Relaxed structures: GaAl7N8

One point defect at a time was put into GaAl7N8: Ga-on-Al antisite (site 5 of 5); Ga vacancy. The perfect cell has 64 atoms. Its lattice was held, and the atoms relaxed.

A neutral Ga-on-Al antisite (site 5 of 5) in GaAl7N8 (Amm2), 64-atom cell, relaxed in r2SCAN:
{"group": "Imm2", "cell": {"a": 8.412, "b": 13.18, "c": 11.415}, "sites": [["Al", "2b", 0, 0.5, 0.7084], ["Al", "4c", 0.2476, 0.5, 0.5415], ["Al", "4c", 0.2498, 0, 0.5406], ["Al", "4d", 0, 0.125, 0.9591], ["Al", "4d", 0, 0.1254, 0.4584], ["Al", "4d", 0, 0.2505, 0.7081], ["Al", "4d", 0, 0.3748, 0.9578], ["Al", "4d", 0, 0.3749, 0.4595], ["Al", "8e", 0.2462, 0.375, 0.7919], ["Al", "8e", 0.2481, 0.1254, 0.7924], ["Al", "8e", 0.2481, 0.25, 0.5414], ["Ga", "2a", 0, 0, 0.2078], ["Ga", "2a", 0, 0, 0.7082], ["Ga", "2b", 0, 0.5, 0.2077], ["Ga", "4d", 0, 0.2498, 0.2075], ["N", "2a", 0, 0, 0.0391], ["N", "2a", 0, 0, 0.5376], ["N", "2b", 0, 0.5, 0.0377], ["N", "2b", 0, 0.5, 0.5409], ["N", "4c", 0.2427, 0.5, 0.7081], ["N", "4c", 0.2494, 0, 0.708], ["N", "4d", 0, 0.125, 0.2938], ["N", "4d", 0, 0.1273, 0.7944], ["N", "4d", 0, 0.2497, 0.5409], ["N", "4d", 0, 0.2501, 0.039], ["N", "4d", 0, 0.3742, 0.2948], ["N", "4d", 0, 0.3751, 0.7923], ["N", "8e", 0.2429, 0.2501, 0.7079], ["N", "8e", 0.2497, 0.3751, 0.4591], ["N", "8e", 0.2498, 0.3747, 0.9585]]}

A neutral Ga vacancy in GaAl7N8 (Amm2), 64-atom cell, relaxed in r2SCAN:
63
Lattice="0 -8.4117 0 6.59 -4.2058 5.7073 -6.59 -4.2058 5.7073" pbc="T T T"
Ga -1.676 -8.459 2.362
N -1.605 -6.235 2.393
N 1.645 -6.228 2.375
Al 1.645 -4.31 2.378
Al -1.599 -4.199 2.393
N -1.674 -2.134 2.364
N 1.645 -2.044 2.381
Al 0.018 -10.391 3.325
Al 3.272 -10.391 3.325
Al 0.06 -6.569 3.299
Al 3.231 -6.569 3.299
Al -3.273 -6.296 3.332
N -3.267 -4.191 3.324
N 0.042 -4.077 3.318
N 3.249 -4.077 3.318
Al -3.303 -10.556 3.352
N -0.105 -8.452 3.42
N 3.396 -8.452 3.42
N -3.318 -8.385 3.368
N -3.269 -6.294 5.23
N 0.013 -6.286 5.2
N 3.278 -6.286 5.2
Al -3.279 -4.255 5.21
Al 0.009 -4.205 5.189
Al 3.281 -4.205 5.189
N -3.323 -10.48 5.258
N -0.003 -10.495 5.267
N 3.294 -10.495 5.267
Al -0.014 -8.46 5.271
Al 3.305 -8.46 5.271
Al -3.326 -8.41 5.271
N -4.945 -12.654 6.004
N -1.633 -12.592 6.136
N 4.923 -12.592 6.136
N 1.645 -12.604 6.151
Al -4.945 -10.787 6.248
Al -1.667 -10.51 6.195
Al 1.645 -10.519 6.197
Al 4.958 -10.51 6.195
N -1.661 -8.395 6.197
N 1.645 -8.393 6.19
N 4.952 -8.395 6.197
N -4.945 -8.281 6.224
Al -1.627 -6.347 6.164
Al 1.645 -6.333 6.166
Al 4.918 -6.347 6.164
Al -4.945 -6.166 6.204
Ga -1.624 -12.665 8.069
Ga 1.645 -12.628 8.078
N -1.695 -10.441 8.1
N 1.645 -10.434 8.098
Al -1.7 -8.405 8.1
Al 1.645 -8.42 8.1
N 1.645 -6.361 8.086
N -1.626 -6.34 8.071
Al -0.026 -10.502 9.039
N -0.033 -8.397 9.031
Al 0.003 -14.761 9.059
N 0.018 -12.591 9.075
N -0.031 -10.5 10.937
Al -0.02 -8.461 10.917
N 0.024 -14.686 10.966
Al 0.026 -12.616 10.978

A neutral Ga vacancy in GaAl7N8 (Amm2), 64-atom cell, relaxed in PBEsol:
63
Lattice="0 -8.4173 0 6.6063 -4.2087 5.7213 -6.6063 -4.2087 5.7213" pbc="T T T"
Ga -1.674 -8.444 2.371
N -1.624 -6.248 2.394
N 1.649 -6.229 2.38
Al 1.649 -4.255 2.385
Al -1.609 -4.207 2.4
N -1.66 -2.148 2.377
N 1.649 -2.11 2.383
Al 0.031 -10.378 3.327
Al 3.268 -10.378 3.327
Al 0.054 -6.531 3.311
Al 3.245 -6.531 3.311
Al -3.288 -6.297 3.345
N -3.278 -4.202 3.331
N 0.028 -4.137 3.333
N 3.27 -4.137 3.333
Al -3.304 -10.555 3.354
N -3.325 -8.405 3.372
N -0.099 -8.439 3.422
N 3.398 -8.439 3.422
N -3.291 -6.311 5.249
N 0.007 -6.3 5.228
N 3.292 -6.3 5.228
Al -3.292 -4.234 5.224
Al 0.007 -4.209 5.208
Al 3.291 -4.209 5.208
N -3.319 -10.5 5.263
N -0.001 -10.512 5.266
N 3.3 -10.512 5.266
Al -3.331 -8.418 5.279
Al -0.015 -8.441 5.278
Al 3.314 -8.441 5.278
N -4.957 -12.646 6.029
N -1.639 -12.614 6.155
N 1.649 -12.619 6.169
N 4.937 -12.614 6.155
Al -1.663 -10.511 6.204
Al 1.649 -10.518 6.205
Al 4.962 -10.511 6.204
N -1.666 -8.41 6.213
N 1.649 -8.406 6.202
N 4.964 -8.41 6.213
N -4.957 -8.346 6.225
Al -1.643 -6.341 6.187
Al 1.649 -6.33 6.187
Al 4.941 -6.341 6.187
Al -4.957 -6.151 6.231
Al -4.957 -10.755 6.256
Ga -1.634 -12.652 8.092
Ga 1.649 -12.634 8.097
N -1.684 -10.457 8.115
N 1.649 -10.45 8.116
Al -1.699 -8.415 8.122
Al 1.649 -8.424 8.119
N -1.648 -6.357 8.099
N 1.649 -6.372 8.107
Al -0.003 -14.764 9.075
N 0.017 -12.614 9.094
Al -0.019 -10.506 9.066
N -0.03 -8.411 9.052
Al -0.016 -8.442 10.946
N 0.012 -14.709 10.985
Al 0.024 -12.627 11.001
N -0.016 -10.519 10.971
